Sc6Ni7Al16 (Fm-3m)

The starting structure is Materials Project mp-1194264.

VASP relaxed the atoms and the lattice in PBE, with PBE PAW potentials (Al, Sc_sv, Ni_pv), a 520 eV cutoff, Gaussian smearing of 0.1 eV and 4×4×4 k-points along the computed cell's own vectors. The spins are collinear and spin–orbit coupling is left out, so no moment has an orbital part. An atom's moment is the part within a sphere round it, so the atoms' moments needn't add up to the cell's.

Computing times, on virtual CPUs of a shared Intel Xeon server
Method | k-points | Work | Runs | Total CPU time
PBE (VASP) | 4×4×4 | 1 cell of 29 atoms, relaxed | 4 | 3.9 h
A total includes any relaxation, mostly from another method's geometry, and further runs for band edges, spin states, other properties or references, whose cells and meshes can differ.

The PBE formation energy is against the pure elements, each relaxed by the same method, and has no fitted corrections. In a test on known compounds, such values lay typically 0.05 eV per atom from measured enthalpies, and over 0.18 in one case of ten. It doesn't show whether the crystal is stable against other compounds.

Property | Method and value
Net spin moment of the 29-atom cell | PBE gives 0.00 μB
Formation energy | PBE gives −0.606 eV/atom
Volume | PBE gives 15.28 Å³ per atom

In PBE the state given has no atom with a moment of 0.1 μB or more, and no gap or one of under 0.1 eV. Its spins started with sizes of 1.5 μB on Ni. The crystal was first relaxed from a start with parallel spins, and two other patterns of signs were then tried at that geometry. Both ended with much the same moments as the first. An order that wasn't tried may lie lower. The relaxation kept the symmetry of the atoms and their starting spins. Any distortions of under 0.02 Å were then averaged out.

The crystal is cubic, Fm-3m (No. 225), with a = 12.102 Å. These and the sites are of the conventional cell, and the computed one has 29 atoms.

Element | Site | Position | Spin moment in PBE (μB)
Al | 32f | 0.1192, 0.1192, 0.1192 | 0.00
Al | 32f | 0.1661, 0.1661, 0.3339 | 0.00
Sc | 24e | 0, 0, 0.3044 | 0.00
Ni | 4a | 0, 0, 0 | 0.00
Ni | 24d | 0, 1/4, 1/4 | 0.00